Relaxed structures: Na2CuP

A uniaxial stress strained Na2CuP along [100]. Positive strain is tensile. The atoms and the rest of the lattice relaxed, so that the only stress is the imposed one.

Na2CuP (Cmcm), -1.2% uniaxial strain along [100], relaxed in PBEsol (VASP):
{"group": "Cmcm", "cell": {"a": 8.528, "b": 6.889, "c": 5.188}, "sites": [["Cu", "4b", 0, 0.5, 0], ["Na", "8g", 0.1739, 0.1424, 0.75], ["P", "4c", 0, 0.2388, 0.25]]}

Na2CuP (Cmcm), +1.2% uniaxial strain along [100], relaxed in PBEsol (VASP):
{"group": "Cmcm", "cell": {"a": 8.735, "b": 6.873, "c": 5.18}, "sites": [["Cu", "4b", 0, 0.5, 0], ["Na", "8g", 0.1733, 0.144, 0.75], ["P", "4c", 0, 0.2382, 0.25]]}

Na2CuP (Cmcm), +2.4% uniaxial strain along [100], relaxed in PBEsol (VASP):
{"group": "Cmcm", "cell": {"a": 8.839, "b": 6.862, "c": 5.177}, "sites": [["Cu", "4b", 0, 0.5, 0], ["Na", "8g", 0.1727, 0.1454, 0.75], ["P", "4c", 0, 0.2379, 0.25]]}

Na2CuP (Cmcm), +2.4% uniaxial strain along [100], other dimensions held, relaxed in PBEsol (VASP):
{"group": "Cmcm", "cell": {"a": 8.839, "b": 6.884, "c": 5.182}, "sites": [["Cu", "4b", 0, 0.5, 0], ["Na", "8g", 0.1727, 0.1453, 0.75], ["P", "4c", 0, 0.2386, 0.25]]}
